Magnetic moments of TbMo2Fe10 (Immm)

The starting structure is Materials Project mp-1217866.

VASP relaxed the atoms and the lattice in PBE, with PBE PAW potentials (Fe_pv, Mo_pv, Tb_3), a 520 eV cutoff, Gaussian smearing of 0.1 eV and 6×6×6 k-points along the computed cell's own vectors. The spins are collinear and spin–orbit coupling is left out, so no moment has an orbital part. An atom's moment is the part within a sphere round it, so the atoms' moments needn't add up to the cell's. In a test, such moments on V to Ni lay typically 0.2 to 0.4 μB from measured ordered moments.

Computing times, on virtual CPUs of a shared server
Method | k-points | Work | Runs | Total CPU time
PBE (VASP) | 6×6×6 | 1 cell of 13 atoms, relaxed | 6 | 31 h
A total includes any relaxation, mostly from another method's geometry, and further runs for band edges, spin states, other properties or references, whose cells and meshes can differ.

The 4f electrons of Tb are frozen in the core, as in Tb³⁺, so no computed moment includes theirs. By Hund's rules the free ion has 9 μB, from spin and orbit together, and a crystal's field can lower that. The PBE formation energy is against the pure elements, each relaxed by the same method, and has no fitted corrections. In a test on known compounds, such values lay typically 0.05 eV per atom from measured enthalpies, and over 0.18 in one case of ten. It doesn't show whether the crystal is stable against other compounds.

The crystal is orthorhombic (Immm). Its 13-atom cell in extended XYZ format, in Å:
13
Lattice="-2.3587 4.26 4.2908 2.3587 -4.26 4.2908 2.3587 4.26 -4.2908" pbc="T T T"
Fe 1.179 -2.13 2.145
Fe 1.179 2.13 -2.145
Fe -1.179 2.13 2.145
Fe 1.179 2.13 2.145
Fe 0 2.386 4.291
Fe 2.359 1.874 0
Fe 0 4.26 2.334
Fe 2.359 0 1.956
Fe 0 3.051 0
Fe 0 5.469 0
Mo 0 0 3.072
Mo 0 0 5.51
Tb 0 0 0

Spin moments in μB, without the 4f electrons of Tb, in the same order of atoms:
PBE: 1.70 1.70 1.70 1.70 2.12 2.12 1.94 1.94 2.47 2.47 −0.51 −0.51 −0.31

Property | Method and value
Net spin moment of the 13-atom cell, without the 4f electrons of Tb | PBE gives 18.20 μB
Formation energy | PBE gives −0.008 eV/atom
Volume | PBE gives 13.27 Å³ per atom

In PBE the state given has antiparallel spins that don't cancel, and no gap or one of under 0.1 eV. Its spins started with sizes of 3 μB on Fe. The crystal was first relaxed from a start with parallel spins, and one other pattern of signs was then tried at that geometry. That ended with much the same moments as the first. An order that wasn't tried may lie lower. The relaxation kept the symmetry of the atoms and their starting spins. Any distortions of under 0.02 Å were then averaged out.